Relaxed structures: VRuTaO6

In VRuTaO6, every Ru atom was replaced by Zr, Hf or W. Each began in the structure of VRuTaO6, and the atoms and the lattice relaxed within its symmetry.

VZrTaO6 (P42nm), spin-polarized, relaxed in PBEsol:
{"group": "P4_2nm", "cell": {"a": 4.739, "c": 9.204}, "sites": [["O", "4c", 0.1903, 0.1903, 0.5033], ["O", "4c", 0.2005, 0.2005, 0.1784], ["O", "4c", 0.2029, 0.2029, 0.8286], ["Ta", "2a", 0, 0, 0.3371], ["V", "2a", 0, 0, 0.6704], ["Zr", "2a", 0, 0, 0.9988]]}

VWTaO6 (P42nm), spin-polarized, not the ground state, relaxed in PBEsol (doubtful):
{"group": "P4_2nm", "cell": {"a": 4.811, "c": 8.452}, "sites": [["O", "4c", 0.2069, 0.2069, 0.1671], ["O", "4c", 0.2072, 0.2072, 0.505], ["O", "4c", 0.2128, 0.2128, 0.8357], ["Ta", "2a", 0, 0, 0.334], ["V", "2a", 0, 0, 0.6853], ["W", "2a", 0, 0, 0.992]]}

VZrTaO6 (P42nm), held on the lattice of VRuTaO6, spin-polarized, relaxed in r2SCAN:
{"group": "P4_2nm", "cell": {"a": 4.663, "c": 8.881}, "sites": [["O", "4c", 0.1934, 0.1934, 0.5042], ["O", "4c", 0.2036, 0.2036, 0.1774], ["O", "4c", 0.2062, 0.2062, 0.8282], ["Ta", "2a", 0, 0, 0.3386], ["V", "2a", 0, 0, 0.6704], ["Zr", "2a", 0, 0, 0.9984]]}

VZrTaO6 (P42nm), held on the lattice of VRuTaO6, spin-polarized, relaxed in PBEsol:
{"group": "P4_2nm", "cell": {"a": 4.686, "c": 8.629}, "sites": [["O", "4c", 0.1957, 0.1957, 0.5082], ["O", "4c", 0.207, 0.207, 0.1772], ["O", "4c", 0.2077, 0.2077, 0.8243], ["Ta", "2a", 0, 0, 0.34], ["V", "2a", 0, 0, 0.6708], ["Zr", "2a", 0, 0, 0.9968]]}
